Relaxed structures: TaMoS4

In a sheet of TaMoS4, every Mo atom was replaced by Ti, Sn, W or Re. Each began in the structure of TaMoS4, and the atoms and the in-plane lattice relaxed within its symmetry.

A sheet of TaMoS4, relaxed in RPBE (SIESTA):
6
Lattice="3.3015 0 0 0 5.728 0 0 0 16.1372" pbc="T T F"
S 1.651 0.984 6.517
S 0 3.811 6.5
Mo 0 1.922 8.07
Ta 1.651 4.772 8.07
S 1.651 0.984 9.623
S 0 3.811 9.64

A sheet of TaTiS4, spin-polarized, relaxed in PBEsol (VASP):
6
Lattice="3.2902 0 0 0 5.7091 0 0 0 16.087" pbc="T T F"
S 1.645 0.972 6.507
S 0 3.801 6.509
Ti 0 1.892 8.044
Ta 1.645 4.793 8.044
S 1.645 0.972 9.58
S 0 3.801 9.578

A sheet of TaTiS4, spin-polarized, relaxed in RPBE (SIESTA):
6
Lattice="3.3773 0 0 0 5.8568 0 0 0 16.087" pbc="T T F"
S 1.689 0.981 6.49
S 0 3.917 6.497
Ti 0 1.934 8.044
Ta 1.689 4.92 8.044
S 1.689 0.981 9.597
S 0 3.917 9.59

A sheet of TaSnS4, unstable to distortion according to a learned potential, relaxed in PBEsol (VASP):
6
Lattice="3.4505 0 0 0 6.128 0 0 0 16.1416" pbc="T T F"
S 1.725 0.863 6.486
S 0 4.259 6.519
Sn 0 2.048 8.071
Ta 1.725 5.129 8.071
S 0 4.259 9.623
S 1.725 0.863 9.655

A sheet of TaSnS4, unstable to distortion according to a learned potential, relaxed in RPBE (SIESTA):
6
Lattice="3.5392 0 0 0 6.3846 0 0 0 16.1416" pbc="T T F"
S 1.77 0.85 6.456
S 0 4.484 6.503
Sn 0 2.117 8.071
Ta 1.77 5.367 8.071
S 0 4.484 9.639
S 1.77 0.85 9.685

A sheet of TaWS4, relaxed in RPBE (SIESTA):
6
Lattice="3.2977 0 0 0 5.7259 0 0 0 16.1223" pbc="T T F"
S 1.649 0.988 6.507
S 0 3.806 6.484
W 0 1.931 8.061
Ta 1.649 4.761 8.061
S 1.649 0.988 9.615
S 0 3.806 9.638

A sheet of TaReS4, relaxed in PBEsol (VASP):
6
Lattice="3.1712 0 0 0 5.4893 0 0 0 16.1031" pbc="T T F"
S 1.586 0.959 6.501
S 0 3.626 6.46
Re 0 1.851 8.052
Ta 1.586 4.585 8.052
S 1.586 0.959 9.602
S 0 3.626 9.643

A sheet of TaReS4, relaxed in RPBE (SIESTA):
6
Lattice="3.2426 0 0 0 5.6108 0 0 0 16.1031" pbc="T T F"
S 1.621 0.975 6.487
S 0 3.711 6.45
Re 0 1.891 8.052
Ta 1.621 4.689 8.052
S 1.621 0.975 9.616
S 0 3.711 9.653
